Relaxed structures: K4CdAsP

In K4CdAsP, every K atom was replaced by Rb or Cs. Each began in the structure of K4CdAsP, and the atoms and the lattice relaxed within its symmetry.

K4CdAsP (R3m), relaxed in optB86b-vdW (VASP):
{"group": "R3m", "cell": {"a": 5.686, "c": 27.426}, "sites": [["As", "3a", 0, 0, 0.4101], ["Cd", "3a", 0, 0, 0.5014], ["K", "3a", 0, 0, 0.1096], ["K", "3a", 0, 0, 0.2903], ["K", "3a", 0, 0, 0.7066], ["K", "3a", 0, 0, 0.8926], ["P", "3a", 0, 0, 0.5894]]}

K4CdAsP (R3m), relaxed in r2SCAN+D3(BJ) (our DFT code):
{"group": "R3m", "cell": {"a": 5.677, "c": 27.264}, "sites": [["As", "3a", 0, 0, 0.4105], ["Cd", "3a", 0, 0, 0.5013], ["K", "3a", 0, 0, 0.109], ["K", "3a", 0, 0, 0.2907], ["K", "3a", 0, 0, 0.7065], ["K", "3a", 0, 0, 0.8931], ["P", "3a", 0, 0, 0.5889]]}

Rb4CdAsP (R3m), relaxed in PBEsol (our DFT code):
{"group": "R3m", "cell": {"a": 5.932, "c": 27.841}, "sites": [["As", "3a", 0, 0, 0.5876], ["Cd", "3a", 0, 0, 0.4986], ["P", "3a", 0, 0, 0.4128], ["Rb", "3a", 0, 0, 0.1106], ["Rb", "3a", 0, 0, 0.2931], ["Rb", "3a", 0, 0, 0.7096], ["Rb", "3a", 0, 0, 0.8877]]}

Rb4CdAsP (R3m), relaxed in r2SCAN+D3(BJ) (our DFT code):
{"group": "R3m", "cell": {"a": 5.95, "c": 27.932}, "sites": [["As", "3a", 0, 0, 0.5875], ["Cd", "3a", 0, 0, 0.4987], ["P", "3a", 0, 0, 0.4131], ["Rb", "3a", 0, 0, 0.1108], ["Rb", "3a", 0, 0, 0.2931], ["Rb", "3a", 0, 0, 0.7097], ["Rb", "3a", 0, 0, 0.8872]]}

Cs4CdAsP (R3m), relaxed in optB86b-vdW (VASP):
{"group": "R3m", "cell": {"a": 6.206, "c": 28.552}, "sites": [["As", "3a", 0, 0, 0.5865], ["Cd", "3a", 0, 0, 0.4987], ["Cs", "3a", 0, 0, 0.1156], ["Cs", "3a", 0, 0, 0.2926], ["Cs", "3a", 0, 0, 0.7104], ["Cs", "3a", 0, 0, 0.8822], ["P", "3a", 0, 0, 0.4142]]}

Cs4CdAsP (R3m), relaxed in r2SCAN+D3(BJ) (our DFT code):
{"group": "R3m", "cell": {"a": 6.243, "c": 28.567}, "sites": [["As", "3a", 0, 0, 0.4144], ["Cd", "3a", 0, 0, 0.5013], ["Cs", "3a", 0, 0, 0.1173], ["Cs", "3a", 0, 0, 0.29], ["Cs", "3a", 0, 0, 0.7072], ["Cs", "3a", 0, 0, 0.8848], ["P", "3a", 0, 0, 0.5849]]}

Rb4CdAsP (R3m), held on the lattice of K4CdAsP, relaxed in r2SCAN (our DFT code):
{"group": "R3m", "cell": {"a": 5.736, "c": 27.466}, "sites": [["As", "3a", 0, 0, 0.5883], ["Cd", "3a", 0, 0, 0.4989], ["P", "3a", 0, 0, 0.4125], ["Rb", "3a", 0, 0, 0.112], ["Rb", "3a", 0, 0, 0.2935], ["Rb", "3a", 0, 0, 0.7095], ["Rb", "3a", 0, 0, 0.8853]]}

Rb4CdAsP (R3m), held on the lattice of K4CdAsP, relaxed in PBEsol (our DFT code):
{"group": "R3m", "cell": {"a": 5.682, "c": 27.225}, "sites": [["As", "3a", 0, 0, 0.5888], ["Cd", "3a", 0, 0, 0.4988], ["P", "3a", 0, 0, 0.4119], ["Rb", "3a", 0, 0, 0.1116], ["Rb", "3a", 0, 0, 0.2933], ["Rb", "3a", 0, 0, 0.7097], ["Rb", "3a", 0, 0, 0.8858]]}

Rb4CdAsP (R3m), held on the lattice of K4CdAsP, relaxed in r2SCAN+D3(BJ) (our DFT code):
{"group": "R3m", "cell": {"a": 5.678, "c": 27.265}, "sites": [["As", "3a", 0, 0, 0.5887], ["Cd", "3a", 0, 0, 0.4989], ["P", "3a", 0, 0, 0.4122], ["Rb", "3a", 0, 0, 0.1122], ["Rb", "3a", 0, 0, 0.2934], ["Rb", "3a", 0, 0, 0.7096], ["Rb", "3a", 0, 0, 0.8849]]}
